Relaxed structures: Hf4SiN3

One point defect at a time was put into Hf4SiN3: Si-on-N antisite (site 1 of 2); He interstitial. The perfect cell has 64 atoms. Its lattice was held, and the atoms relaxed.

Hf4SiN3 (P63/mmc), relaxed in r2SCAN:
{"group": "P6_3/mmc", "cell": {"a": 3.207, "c": 23.691}, "sites": [["Hf", "4e", 0, 0, 0.1641], ["Hf", "4f", "1/3", "2/3", 0.5565], ["N", "2a", 0, 0, 0], ["N", "4f", "1/3", "2/3", 0.1091], ["Si", "2d", "1/3", "2/3", 0.75]]}

A neutral Si-on-N antisite (site 1 of 2) in Hf4SiN3 (P63/mmc), 64-atom cell, relaxed in r2SCAN:
{"group": "P-3m1", "cell": {"a": 6.414, "c": 23.691}, "sites": [["Hf", "2c", 0, 0, 0.1644], ["Hf", "2c", 0, 0, 0.3394], ["Hf", "2d", "1/3", "2/3", 0.5554], ["Hf", "2d", "1/3", "2/3", 0.9437], ["Hf", "6i", 0.0011, 0.5005, 0.8316], ["Hf", "6i", 0.0016, 0.5008, 0.3365], ["Hf", "6i", 0.1668, 0.3336, 0.4438], ["Hf", "6i", 0.1746, 0.3491, 0.0611], ["N", "1b", 0, 0, 0.5], ["N", "2d", "1/3", "2/3", 0.1165], ["N", "2d", "1/3", "2/3", 0.3919], ["N", "3e", 0, 0.5, 0], ["N", "3f", 0, 0.5, 0.5], ["N", "6i", 0.1686, 0.3372, 0.6083], ["N", "6i", 0.1704, 0.3409, 0.8875], ["Si", "1a", 0, 0, 0], ["Si", "2d", "1/3", "2/3", 0.7474], ["Si", "6i", 0.1579, 0.3157, 0.2521]]}

A neutral He interstitial in Hf4SiN3 (P63/mmc), 64-atom cell, relaxed in r2SCAN:
{"group": "P3m1", "cell": {"a": 6.414, "c": 23.691}, "sites": [["He", "1a", 0, 0, 0.2886], ["Hf", "1a", 0, 0, 0.5567], ["Hf", "1a", 0, 0, 0.9444], ["Hf", "1b", "1/3", "2/3", 0.0556], ["Hf", "1b", "1/3", "2/3", 0.4448], ["Hf", "1c", "2/3", "1/3", 0.1557], ["Hf", "1c", "2/3", "1/3", 0.3423], ["Hf", "1c", "2/3", "1/3", 0.6645], ["Hf", "1c", "2/3", "1/3", 0.8356], ["Hf", "3d", 0.1647, 0.3294, 0.1661], ["Hf", "3d", 0.1667, 0.3333, 0.6644], ["Hf", "3d", 0.1669, 0.3338, 0.8358], ["Hf", "3d", 0.1729, 0.3459, 0.3356], ["Hf", "3d", 0.3339, 0.1669, 0.0563], ["Hf", "3d", 0.3347, 0.1674, 0.4441], ["Hf", "3d", 0.5003, 0.0005, 0.557], ["Hf", "3d", 0.5004, 0.0008, 0.943], ["N", "1a", 0, 0, 0.1082], ["N", "1a", 0, 0, 0.3903], ["N", "1b", "1/3", "2/3", 0.6094], ["N", "1b", "1/3", "2/3", 0.8912], ["N", "1c", "2/3", "1/3", 0.501], ["N", "1c", "2/3", "1/3", 0.999], ["N", "3d", 0.0072, 0.5036, 0.3919], ["N", "3d", 0.0133, 0.5066, 0.1091], ["N", "3d", 0.1662, 0.3325, 0.5007], ["N", "3d", 0.1664, 0.3328, 0.9995], ["N", "3d", 0.332, 0.166, 0.8907], ["N", "3d", 0.3331, 0.1666, 0.6095], ["Si", "1a", 0, 0, 0.7501], ["Si", "1b", "1/3", "2/3", 0.2497], ["Si", "3d", 0.3971, 0.1986, 0.2481], ["Si", "3d", 0.5001, 0.0002, 0.7501]]}
